Relaxed structures: MgCdZn2Se4

In MgCdZn2Se4, every Mg atom was replaced by Be, Ca or Hg. Each began in the structure of MgCdZn2Se4, and the atoms and the lattice relaxed within its symmetry.

MgCdZn2Se4 (Pmm2), relaxed in LDA (CP2K):
{"group": "Pmm2", "cell": {"a": 4.073, "b": 4.079, "c": 11.634}, "sites": [["Cd", "1a", 0, 0, 0.0081], ["Mg", "1d", 0.5, 0.5, 0.7393], ["Se", "1b", 0, 0.5, 0.1464], ["Se", "1b", 0, 0.5, 0.6074], ["Se", "1c", 0.5, 0, 0.3763], ["Se", "1c", 0.5, 0, 0.8693], ["Zn", "1a", 0, 0, 0.492], ["Zn", "1d", 0.5, 0.5, 0.2612]]}

BeCdZn2Se4 (Pmm2), relaxed in PBEsol (our DFT code):
{"group": "Pmm2", "cell": {"a": 3.937, "b": 3.938, "c": 11.448}, "sites": [["Be", "1d", 0.5, 0.5, 0.261], ["Cd", "1a", 0, 0, 0.011], ["Se", "1b", 0, 0.5, 0.1603], ["Se", "1b", 0, 0.5, 0.6139], ["Se", "1c", 0.5, 0, 0.3635], ["Se", "1c", 0.5, 0, 0.8625], ["Zn", "1a", 0, 0, 0.4892], ["Zn", "1d", 0.5, 0.5, 0.7387]]}

CaCdZn2Se4 (Pmm2), unstable to distortion according to a learned potential, relaxed in PBEsol (our DFT code):
{"group": "Pmm2", "cell": {"a": 4.155, "b": 4.167, "c": 12.199}, "sites": [["Ca", "1d", 0.5, 0.5, 0.7401], ["Cd", "1a", 0, 0, 0.0215], ["Se", "1b", 0, 0.5, 0.1518], ["Se", "1b", 0, 0.5, 0.588], ["Se", "1c", 0.5, 0, 0.3691], ["Se", "1c", 0.5, 0, 0.8902], ["Zn", "1a", 0, 0, 0.4788], ["Zn", "1d", 0.5, 0.5, 0.2605]]}

HgCdZn2Se4 (Pmm2), relaxed in PBEsol (our DFT code):
{"group": "Pmm2", "cell": {"a": 4.126, "b": 4.13, "c": 11.862}, "sites": [["Cd", "1a", 0, 0, 0.9879], ["Hg", "1d", 0.5, 0.5, 0.2613], ["Se", "1b", 0, 0.5, 0.1229], ["Se", "1b", 0, 0.5, 0.6254], ["Se", "1c", 0.5, 0, 0.3997], ["Se", "1c", 0.5, 0, 0.8517], ["Zn", "1a", 0, 0, 0.512], ["Zn", "1d", 0.5, 0.5, 0.7391]]}

HgCdZn2Se4 (Pmm2), relaxed in LDA (CP2K):
{"group": "Pmm2", "cell": {"a": 4.092, "b": 4.097, "c": 11.774}, "sites": [["Cd", "1a", 0, 0, 0.988], ["Hg", "1d", 0.5, 0.5, 0.2615], ["Se", "1b", 0, 0.5, 0.1231], ["Se", "1b", 0, 0.5, 0.6253], ["Se", "1c", 0.5, 0, 0.3998], ["Se", "1c", 0.5, 0, 0.8513], ["Zn", "1a", 0, 0, 0.512], ["Zn", "1d", 0.5, 0.5, 0.739]]}
